Relaxed structures: MgHfAs2

Films of MgHfAs2 with (11-20) faces were cut to different thicknesses. Each has the bulk's composition, and bare surfaces. Indices refer to the conventional cell of the ordered crystal (R3m). The in-plane lattice was held at the bulk's, and all atoms relaxed.

MgHfAs2 (R3m), relaxed in PBEsol:
{"group": "R3m", "cell": {"a": 3.816, "c": 19.393}, "sites": [["As", "3a", 0, 0, 0.2443], ["As", "3a", 0, 0, 0.4176], ["Hf", "3a", 0, 0, 0.8305], ["Mg", "3a", 0, 0, 0.0002]]}

The (11-20) surface of MgHfAs2 (R3m), 3.8 Å film, relaxed in r2SCAN:
8
Lattice="6.8895 -0.009 0 -2.1385 6.3084 0 0 0 14.9048" pbc="T T F"
As 3.526 4.238 6.169
As -0.18 5.981 6.169
Hf 2.742 1.955 7.198
Mg 6.722 0.374 7.452
Mg 5.652 3.528 7.452
Hf 1.673 5.109 7.707
As 4.595 1.084 8.736
As 0.889 2.827 8.736

The (11-20) surface of MgHfAs2 (R3m), 3.8 Å film, relaxed in PBEsol:
8
Lattice="6.8286 -0.0116 0 -2.122 6.2599 0 0 0 14.9048" pbc="T T F"
As 3.477 4.245 6.157
As -0.164 5.893 6.157
Hf 2.717 1.939 7.152
Mg 6.662 0.368 7.453
Mg 5.601 3.498 7.452
Hf 1.656 5.069 7.753
As 4.538 1.115 8.748
As 0.897 2.763 8.748

The (11-20) surface of MgHfAs2 (R3m), 5.7 Å film, relaxed in r2SCAN:
12
Lattice="6.8895 -0.009 0 -2.1385 6.3084 0 0 0 16.8096" pbc="T T F"
As 3.222 4.433 6.211
As -0.039 5.828 6.331
Mg 5.635 3.587 6.678
Hf 2.694 1.974 6.767
As 4.673 1.448 8.405
As 0.758 2.609 8.405
Hf 1.723 5.151 8.405
Mg -1.848 6.265 8.405
Hf 2.694 1.974 10.042
Mg 5.635 3.587 10.132
As -0.039 5.828 10.479
As 3.222 4.433 10.598

The (11-20) surface of MgHfAs2 (R3m), 5.7 Å film, relaxed in PBEsol:
12
Lattice="6.8286 -0.0116 0 -2.122 6.2599 0 0 0 16.8096" pbc="T T F"
As 3.192 4.455 6.249
As -0.006 5.783 6.298
Mg 5.602 3.528 6.67
Hf 2.665 1.982 6.808
As 4.656 1.434 8.405
As 0.693 2.558 8.405
Hf 1.666 5.12 8.405
Mg -1.861 6.129 8.405
Hf 2.665 1.982 10.001
Mg 5.602 3.528 10.14
As -0.006 5.783 10.512
As 3.192 4.455 10.561

The (11-20) surface of MgHfAs2 (R3m), 7.6 Å film, relaxed in r2SCAN:
16
Lattice="6.8895 -0.009 0 -2.1385 6.3084 0 0 0 18.7143" pbc="T T F"
As 3.348 4.423 6.236
As -0.093 5.882 6.243
Hf 2.681 1.993 6.912
Mg -1.197 3.532 7.007
Mg 0.016 0.057 7.943
Hf 1.669 5.164 8.13
As 4.584 1.456 8.522
As 0.832 2.606 8.56
As 3.514 4.61 10.193
As -0.237 5.76 10.154
Hf 2.738 2.01 10.585
Mg -1.053 3.211 10.772
Mg -0.128 0.378 11.707
Hf 1.612 5.147 11.802
As 4.418 1.269 12.478
As 0.976 2.728 12.471

The (11-20) surface of MgHfAs2 (R3m), 7.6 Å film, relaxed in PBEsol:
16
Lattice="6.8286 -0.0116 0 -2.122 6.2599 0 0 0 18.7143" pbc="T T F"
As 3.305 4.4 6.239
As -0.073 5.843 6.227
Hf 2.655 1.983 6.955
Mg -1.179 3.497 7.014
Mg 0.012 0.036 7.934
Hf 1.644 5.128 8.15
As 4.557 1.451 8.567
As 0.806 2.576 8.608
As 3.496 4.581 10.148
As -0.255 5.706 10.107
Hf 2.705 1.998 10.564
Mg -1.049 3.166 10.781
Mg -0.118 0.367 11.701
Hf 1.594 5.113 11.759
As 4.366 1.27 12.476
As 0.988 2.713 12.488

The (11-20) surface of MgHfAs2 (R3m), 9.5 Å film, relaxed in r2SCAN:
20
Lattice="6.8895 -0.009 0 -2.1385 6.3084 0 0 0 20.6191" pbc="T T F"
As 3.28 4.452 6.221
As -0.109 5.887 6.284
Hf 2.668 2.01 6.827
Mg 5.672 3.561 6.784
Mg -2.034 6.248 8.216
Hf 1.669 5.181 8.253
As 4.594 1.479 8.427
As 0.789 2.61 8.454
Hf 2.71 2.035 10.31
Mg 5.78 3.204 10.31
As 3.48 4.689 10.31
As -0.104 5.745 10.31
As 4.594 1.479 12.192
As 0.789 2.61 12.165
Hf 1.669 5.181 12.366
Mg -2.034 6.248 12.403
Hf 2.668 2.01 13.792
Mg 5.672 3.561 13.835
As -0.109 5.887 14.335
As 3.28 4.452 14.398

The (11-20) surface of MgHfAs2 (R3m), 9.5 Å film, relaxed in PBEsol:
20
Lattice="6.8286 -0.0116 0 -2.122 6.2599 0 0 0 20.6191" pbc="T T F"
As 3.259 4.458 6.259
As -0.054 5.846 6.253
Mg -1.176 3.528 6.779
Hf 2.657 2.01 6.872
Mg -2.038 6.163 8.141
Hf 1.622 5.139 8.301
As 4.57 1.456 8.467
As 0.756 2.571 8.479
Hf 2.68 2.027 10.31
Mg 5.707 3.174 10.31
As 3.427 4.671 10.31
As -0.167 5.706 10.31
As 0.756 2.571 12.14
As 4.57 1.456 12.152
Hf 1.622 5.139 12.318
Mg -2.038 6.163 12.478
Hf 2.657 2.01 13.747
Mg -1.176 3.528 13.84
As 3.259 4.458 14.36
As -0.054 5.846 14.366
